Relaxed structures: Rb2Sb2Al2O7

In Rb2Sb2Al2O7, one O atom in 14 (5-fold site) was replaced by H, N or S. All runs used one cell of 26 atoms, in which the atoms and the lattice relaxed.

H substituting for O (5-fold site) in Rb2Sb2Al2O7 (P-3m1), 1 in 14, spin-polarized, relaxed in HSE06 (VASP):
26
Lattice="5.7159 -0.0078 0.0197 -2.8647 4.9462 -0.0197 0.0574 -0.0331 16.7721" pbc="T T T"
O -2.846 4.936 0.009
Sb 2.874 1.633 1.322
Al -2.851 4.938 1.719
O 1.449 0.82 2.384
O 4.29 0.815 2.393
O 2.866 3.274 2.384
Rb 0.006 3.289 3.462
Rb 2.827 1.66 5.046
H -1.74 4.297 5.78
O -0.127 1.75 6.074
O 1.272 4.174 6.074
Al 5.61 0.053 6.63
Sb 0.315 3.111 7.429
O 5.704 -0.001 8.335
Sb 2.969 1.578 9.588
Al -2.789 4.903 10.013
O 1.528 0.772 10.637
O 2.946 3.229 10.637
O 4.365 0.772 10.72
Rb 0.085 3.243 11.748
Rb 2.941 1.595 13.335
O 0.078 1.61 14.446
O -1.348 4.07 14.435
O 1.496 4.066 14.446
Al -2.786 4.901 15.067
Sb 0.07 3.252 15.5

H substituting for O (5-fold site) in Rb2Sb2Al2O7 (P-3m1), 1 in 14, spin-polarized, relaxed in PBEsol (VASP):
26
Lattice="5.6998 -0.0034 0.019 -2.8528 4.9345 -0.019 0.0563 -0.0325 16.5078" pbc="T T T"
O -2.837 4.925 0.011
Sb 2.871 1.63 1.304
Al -2.836 4.925 1.728
O 1.453 0.819 2.398
O 4.278 0.817 2.411
O 2.864 3.264 2.398
Rb 0.012 3.28 3.402
Rb 2.827 1.655 4.972
H -1.682 4.258 5.679
O -0.113 1.747 5.928
O 1.278 4.155 5.928
Al 5.608 0.049 6.49
Sb 0.327 3.099 7.314
O 5.67 0.014 8.203
Sb 2.951 1.584 9.423
Al -2.789 4.898 9.888
O 1.519 0.781 10.51
O 2.93 3.225 10.51
O 4.337 0.783 10.598
Rb 0.075 3.244 11.555
Rb 2.925 1.599 13.111
O 0.071 1.616 14.17
O -1.344 4.064 14.156
O 1.483 4.062 14.17
Al -2.782 4.893 14.798
Sb 0.064 3.25 15.255

H substituting for O (5-fold site) in Rb2Sb2Al2O7 (P-3m1), 1 in 14, spin-polarized, relaxed in r2SCAN (VASP):
26
Lattice="5.7073 -0.0055 0.0259 -2.8584 4.9399 -0.0259 0.0762 -0.044 16.5301" pbc="T T T"
O -2.847 4.933 0.004
Sb 2.868 1.634 1.305
Al -2.849 4.935 1.715
O 1.444 0.824 2.378
O 4.277 0.82 2.396
O 2.858 3.272 2.378
Rb 0.001 3.289 3.414
Rb 2.822 1.66 4.978
H -1.735 4.291 5.629
O -0.122 1.748 5.975
O 1.274 4.166 5.975
Al 5.615 0.048 6.514
Sb 0.312 3.11 7.337
O 5.743 -0.026 8.215
Sb 2.98 1.569 9.444
Al -2.758 4.882 9.882
O 1.549 0.762 10.512
O 2.964 3.212 10.512
O 4.378 0.762 10.583
Rb 0.104 3.23 11.577
Rb 2.952 1.585 13.139
O 0.093 1.603 14.21
O -1.327 4.056 14.196
O 1.507 4.053 14.21
Al -2.766 4.886 14.82
Sb 0.085 3.241 15.277

N substituting for O (5-fold site) in Rb2Sb2Al2O7 (P-3m1), 1 in 14, spin-polarized, relaxed in HSE06 (VASP):
26
Lattice="5.7116 0.001 -0.0136 -2.855 4.9469 0.0136 -0.0409 0.0236 17.0831" pbc="T T T"
Sb 2.873 1.64 1.272
Al -2.839 4.938 1.715
O 1.454 0.82 2.336
O 4.293 0.82 2.333
O 2.874 3.278 2.336
Rb 0.02 3.287 3.455
Rb 2.86 1.648 4.985
N -1.409 4.112 6.129
O -0.001 1.657 6.198
O 1.421 4.12 6.198
Al 5.668 0.026 6.854
Sb 0.04 3.275 7.295
O 5.631 0.048 8.563
Sb 2.803 1.68 9.86
Al 5.652 0.035 10.275
O 1.382 0.859 10.919
O 4.221 0.861 10.927
O 2.804 3.321 10.919
Rb -0.048 3.326 12.027
Rb 2.815 1.674 13.611
O -0.039 1.68 14.722
O -1.459 4.141 14.728
O 1.382 4.141 14.722
Al -0.037 0.022 15.36
Sb -0.036 3.319 15.784
O -2.887 4.966 17.086

N substituting for O (5-fold site) in Rb2Sb2Al2O7 (P-3m1), 1 in 14, spin-polarized, relaxed in PBEsol (VASP):
26
Lattice="5.7065 -0.0015 -0.0408 -2.8545 4.9412 0.0408 -0.1221 0.0705 16.7957" pbc="T T T"
Sb 2.861 1.641 1.247
Al -2.841 4.933 1.749
O 1.455 0.821 2.347
O 4.285 0.819 2.323
O 2.869 3.269 2.347
Rb 0.023 3.28 3.424
Rb 2.876 1.633 4.907
O 0.041 1.642 6.002
O 1.45 4.083 6.002
N -1.383 4.092 6.117
Al -2.89 4.962 6.759
Sb 0.102 3.234 7.169
O 5.459 0.141 8.383
Sb 2.713 1.727 9.676
Al 5.544 0.092 10.102
O 1.294 0.908 10.761
O 4.12 0.914 10.786
O 2.712 3.365 10.761
Rb -0.136 3.372 11.835
Rb 2.727 1.719 13.372
O -0.12 1.729 14.424
O 1.294 4.179 14.424
O -1.537 4.181 14.45
Al 5.589 0.066 15.025
Sb -0.112 3.358 15.524
O -2.969 5.007 16.826

N substituting for O (5-fold site) in Rb2Sb2Al2O7 (P-3m1), 1 in 14, spin-polarized, relaxed in r2SCAN (VASP):
26
Lattice="5.7051 0.0001 -0.0175 -2.8524 4.9408 0.0175 -0.0529 0.0305 16.8489" pbc="T T T"
Sb 2.875 1.634 1.249
Al -2.831 4.929 1.717
O 1.461 0.816 2.326
O 4.292 0.816 2.324
O 2.876 3.267 2.326
Rb 0.027 3.278 3.408
Rb 2.85 1.649 4.92
N -1.417 4.112 6.022
O -0.01 1.664 6.086
O 1.407 4.118 6.086
Al 5.653 0.03 6.734
Sb 0.029 3.277 7.197
O 5.609 0.056 8.444
Sb 2.794 1.681 9.724
Al 5.638 0.039 10.156
O 1.376 0.863 10.795
O 4.207 0.865 10.806
O 2.793 3.318 10.795
Rb -0.057 3.327 11.869
Rb 2.799 1.678 13.421
O -0.052 1.688 14.494
O -1.468 4.141 14.502
O 1.365 4.142 14.494
Al 5.656 0.029 15.107
Sb -0.048 3.322 15.57
O -2.895 4.966 16.854

S substituting for O (5-fold site) in Rb2Sb2Al2O7 (P-3m1), 1 in 14, relaxed in HSE06 (VASP):
26
Lattice="5.7577 -0.0304 0.045 -2.904 4.9737 0.0511 0.1402 0.2525 17.6653" pbc="T T T"
Sb 2.823 1.493 1.211
Al 2.79 4.799 1.668
O 1.377 0.666 2.239
O 4.247 0.648 2.267
O 2.799 3.128 2.287
Rb -0.091 3.136 3.301
Rb 2.726 1.452 4.972
S -1.646 3.913 6.255
O 0.639 1.982 6.804
O 1.294 4.913 6.856
Al 0.025 0.43 7.367
Sb 0.171 3.615 7.777
O 0.158 0.249 9.055
Sb 3.025 1.892 10.384
Al 0.144 0.244 10.77
O 4.45 1.043 11.44
O 1.584 1.06 11.424
O 3.007 3.517 11.482
Rb 0.117 3.525 12.5
Rb 2.975 1.838 14.1
O 0.088 1.843 15.211
O -1.358 4.319 15.241
O 1.508 4.303 15.256
Al 2.95 5.113 15.912
Sb 0.068 3.475 16.28
O 2.936 5.084 17.627

S substituting for O (5-fold site) in Rb2Sb2Al2O7 (P-3m1), 1 in 14, relaxed in PBEsol (VASP):
26
Lattice="5.7456 -0.0288 0.0445 -2.8967 4.9641 0.0558 0.1403 0.2723 17.4102" pbc="T T T"
Sb 2.821 1.494 1.191
Al 2.787 4.793 1.676
O 1.38 0.668 2.249
O 4.237 0.652 2.28
O 2.796 3.12 2.301
Rb -0.085 3.129 3.27
Rb 2.714 1.441 4.88
S -1.663 3.893 6.134
O 0.656 1.996 6.666
O 1.27 4.942 6.74
Al 0.026 0.441 7.235
Sb 0.164 3.619 7.676
O 0.181 0.247 8.928
Sb 3.017 1.906 10.238
Al 0.148 0.254 10.649
O 1.586 1.074 11.313
O 4.439 1.056 11.316
O 3.002 3.518 11.375
Rb 0.118 3.533 12.324
Rb 2.972 1.853 13.894
O 0.088 1.863 14.938
O -1.351 4.328 14.974
O 1.502 4.314 14.988
Al 2.944 5.125 15.65
Sb 0.069 3.486 16.042
O 2.928 5.099 17.373

S substituting for O (5-fold site) in Rb2Sb2Al2O7 (P-3m1), 1 in 14, relaxed in r2SCAN (VASP):
26
Lattice="5.7487 -0.0325 0.0341 -2.9016 4.9666 0.0687 0.1087 0.2985 17.4346" pbc="T T T"
Sb 2.827 1.489 1.184
Al 2.792 4.787 1.67
O 4.248 0.644 2.25
O 1.386 0.662 2.226
O 2.803 3.115 2.281
Rb -0.077 3.121 3.306
Rb 2.708 1.446 4.862
S -1.691 3.909 6.186
O 0.622 2.01 6.679
O 1.257 4.941 6.761
Al 0.002 0.461 7.252
Sb 0.157 3.626 7.694
O 0.136 0.301 8.943
Sb 2.991 1.924 10.251
Al 0.118 0.282 10.658
O 1.559 1.094 11.309
O 4.415 1.076 11.314
O 2.975 3.543 11.363
Rb 0.092 3.555 12.355
Rb 2.947 1.871 13.915
O 0.063 1.881 14.983
O -1.38 4.349 15.029
O 1.477 4.333 15.034
Al 2.919 5.142 15.684
Sb 0.045 3.503 16.073
O 2.902 5.116 17.398
